BaLaCuS2Se (Cmcm)

The starting structure is a calculated one from the Open Quantum Materials Database.

Structure relaxed by r2SCAN in the program VASP. Also run on that structure: the hybrid HSE06 (VASP). Relaxed separately: PBEsol (Quantum ESPRESSO) and the machine-learned potential SevenNet-l3i5.

Computing times, on virtual CPUs of a shared AMD EPYC server
Method | k-points | One run
r2SCAN (VASP) | 7×7×2 | not given
r2SCAN (GPAW) | 7×7×2 | 83 min on 8 CPUs
PBEsol (Quantum ESPRESSO) | 7×7×2 | not given
r2SCANh (VASP) | 4×4×1 | not given
HSE06 (VASP) | 4×4×1 | not given
SevenNet-l3i5 | n/a | under 1 s on 1 CPU
One run is the wall time to compute the 12-atom cell from scratch, at fixed geometry with those k-points, plus any analysis of its bands, orbitals and charges, which differs between methods.

The formation energy's elemental references include the S8 molecule.

The crystal is orthorhombic (Cmcm). Its primitive cell in POSCAR format:
BaLaCuS2Se
1.0
-6.8873 0 2.0938
6.8873 0 2.0938
0 11.1154 0
S Cu Se Ba La
4 2 2 2 2
Direct
0.6296 0.3704 0.5802
0.3704 0.6296 0.4198
0.3704 0.6296 0.0802
0.6296 0.3704 0.9198
0.4691 0.5309 0.25
0.5309 0.4691 0.75
0.0757 0.9243 0.25
0.9243 0.0757 0.75
0.7569 0.2431 0.25
0.2431 0.7569 0.75
0 0 0
0 0 0.5

Ba has 4 S at 3.22 and 2 Se at 3.26 Å.

Band gap (eV): r2SCAN gives 1.57, HSE06 gives 2.19, PBEsol gives 1.17
Formation energy (eV/atom): r2SCAN gives −1.951, PBEsol gives −1.708, SevenNet-l3i5 gives −1.697
Volume per atom (Å³): r2SCAN gives 26.72, PBEsol gives 25.65, SevenNet-l3i5 gives 26.94
Harmonic-mean electron mass (m_e): r2SCAN gives 0.710
Harmonic-mean hole mass (m_e): r2SCAN gives 0.79

In r2SCAN the gap is indirect; the conduction edge is mainly La d and Cu d.

At 0 K, SevenNet-l3i5 finds it unstable against strain.